Crystal record: Hg3Sb2Br2 (P-1)

The starting structure is a calculated one from the Alexandria database (agm003304525).

Method
rVV10: plane-wave DFT (our DFT code), gave the structure
HSE06+D3(BJ): hybrid DFT (our DFT code), relaxed for itself

Computing times, on virtual CPUs of a shared AMD EPYC server
Method | k-points | One run
rVV10 (our DFT code) | 6×4×3 | 57 s on 1 CPU
MS0 (VASP) | 6×4×3 | not given
r2SCAN+D3(BJ) (VASP) | 6×4×3 | not given
r2SCAN0 (VASP) | 4×3×2 | not given
HSE06+D3(BJ) (our DFT code) | 4×3×2 | 66 s on 1 CPU
One run is the wall time to compute the 7-atom cell from scratch, at fixed geometry with those k-points, plus any analysis of its bands, orbitals and charges, which differs between methods. Semilocal runs correct the energies, forces and stresses of HSE06+D3(BJ) (our DFT code) for a coarse k-mesh, and a single run's time leaves them out.

Spin-orbit coupling is left out of the properties listed below, though the crystal holds Hg and Sb. The formation energy's elemental references include the Br2 molecule. HSE06+D3(BJ) (our DFT code): In tests on layered crystals, this functional made a layer's own lattice about 1% too small, and put the layers about 3% too close. The HSE06+D3(BJ) k-mesh is coarse, which can put its gap about 0.1 eV off. The geometry comes from the rVV10 functional, which tends to make lattice constants too large, by up to about 3%.

Structure
The crystal is triclinic (P-1). Its primitive cell in JSON:
{"lattice_angstrom": [[4.6995, 0.0607, 0.3233], [2.0595, 6.193, 0.1108], [1.1091, 1.3122, 8.6226]], "species": ["Br", "Br", "Sb", "Sb", "Hg", "Hg", "Hg"], "fractional": [[0.135, 0.1933, 0.6245], [0.865, 0.8067, 0.3755], [0.2831, 0.3215, 0.9971], [0.7169, 0.6785, 0.0029], [0.0, 0.0, 0.0], [0.2173, 0.2473, 0.3173], [0.7827, 0.7527, 0.6827]]}

Properties
Property | Method and value
Band gap (eV) | rVV10 gives 0.06, HSE06+D3(BJ) gives 0.29
Formation energy (eV/atom) | rVV10 gives −0.275, HSE06+D3(BJ) gives −0.298
Volume per atom (Å³) | rVV10 gives 35.41, HSE06+D3(BJ) gives 32.37
Bulk modulus (GPa) | rVV10 gives 17

r2SCAN0 typically makes a semiconductor's gap 0.7 eV too wide. The hybrid r2SCAN0 in the program VASP disagrees on the band gap, giving 1.21 eV. The machine-learned potential MACE-MPA-0+D3(BJ) has no result, as it relaxes the crystal to another structure.

Stability
At 0 K, rVV10 finds no imaginary vibration at the zone centre.